Relaxed structures: Hf2NbSe3Te3

In Hf2NbSe3Te3, every Hf atom was replaced by Ti, Zr or Sn. Each began in the structure of Hf2NbSe3Te3, and the atoms and the lattice relaxed within its symmetry.

Ti2NbSe3Te3 (P3m1), relaxed in rev-vdW-DF2 (VASP):
{"group": "P3m1", "cell": {"a": 3.601, "c": 19.118}, "sites": [["Nb", "1a", 0, 0, 0.3301], ["Se", "1b", "1/3", "2/3", 0.7468], ["Se", "1c", "2/3", "1/3", 0.2471], ["Se", "1c", "2/3", "1/3", 0.5879], ["Te", "1b", "1/3", "2/3", 0.091], ["Te", "1b", "1/3", "2/3", 0.4295], ["Te", "1c", "2/3", "1/3", 0.9034], ["Ti", "1a", 0, 0, 0.6672], ["Ti", "1a", 0, 0, 0.9969]]}

Zr2NbSe3Te3 (P3m1), relaxed in rev-vdW-DF2 (VASP):
{"group": "P3m1", "cell": {"a": 3.737, "c": 19.384}, "sites": [["Nb", "1a", 0, 0, 0.3294], ["Se", "1b", "1/3", "2/3", 0.7478], ["Se", "1c", "2/3", "1/3", 0.251], ["Se", "1c", "2/3", "1/3", 0.5811], ["Te", "1b", "1/3", "2/3", 0.0988], ["Te", "1b", "1/3", "2/3", 0.4247], ["Te", "1c", "2/3", "1/3", 0.9024], ["Zr", "1a", 0, 0, 0.0004], ["Zr", "1a", 0, 0, 0.6644]]}

Sn2NbSe3Te3 (P3m1), relaxed in r2SCAN+rVV10 (VASP):
{"group": "P3m1", "cell": {"a": 3.848, "c": 19.556}, "sites": [["Nb", "1a", 0, 0, 0.3308], ["Se", "1b", "1/3", "2/3", 0.7426], ["Se", "1c", "2/3", "1/3", 0.2562], ["Se", "1c", "2/3", "1/3", 0.5809], ["Sn", "1a", 0, 0, 0.002], ["Sn", "1a", 0, 0, 0.6617], ["Te", "1b", "1/3", "2/3", 0.097], ["Te", "1b", "1/3", "2/3", 0.4221], ["Te", "1c", "2/3", "1/3", 0.9068]]}

Sn2NbSe3Te3 (P3m1), relaxed in rev-vdW-DF2 (VASP):
{"group": "P3m1", "cell": {"a": 3.833, "c": 19.276}, "sites": [["Nb", "1a", 0, 0, 0.3318], ["Se", "1b", "1/3", "2/3", 0.7471], ["Se", "1c", "2/3", "1/3", 0.2551], ["Se", "1c", "2/3", "1/3", 0.5781], ["Sn", "1a", 0, 0, 0.0001], ["Sn", "1a", 0, 0, 0.6624], ["Te", "1b", "1/3", "2/3", 0.1002], ["Te", "1b", "1/3", "2/3", 0.4256], ["Te", "1c", "2/3", "1/3", 0.8995]]}

Ti2NbSe3Te3 (P3m1), held on the lattice of Hf2NbSe3Te3, relaxed in r2SCAN+rVV10 (VASP):
{"group": "P3m1", "cell": {"a": 3.756, "c": 19.656}, "sites": [["Nb", "1a", 0, 0, 0.33], ["Se", "1b", "1/3", "2/3", 0.7402], ["Se", "1c", "2/3", "1/3", 0.2536], ["Se", "1c", "2/3", "1/3", 0.593], ["Te", "1b", "1/3", "2/3", 0.0857], ["Te", "1b", "1/3", "2/3", 0.4234], ["Te", "1c", "2/3", "1/3", 0.9099], ["Ti", "1a", 0, 0, 0.6666], ["Ti", "1a", 0, 0, 0.9976]]}

Ti2NbSe3Te3 (P3m1), held on the lattice of Hf2NbSe3Te3, relaxed in rev-vdW-DF2 (VASP):
{"group": "P3m1", "cell": {"a": 3.729, "c": 19.438}, "sites": [["Nb", "1a", 0, 0, 0.3299], ["Se", "1b", "1/3", "2/3", 0.743], ["Se", "1c", "2/3", "1/3", 0.2512], ["Se", "1c", "2/3", "1/3", 0.5915], ["Te", "1b", "1/3", "2/3", 0.0873], ["Te", "1b", "1/3", "2/3", 0.4257], ["Te", "1c", "2/3", "1/3", 0.9073], ["Ti", "1a", 0, 0, 0.6672], ["Ti", "1a", 0, 0, 0.9969]]}
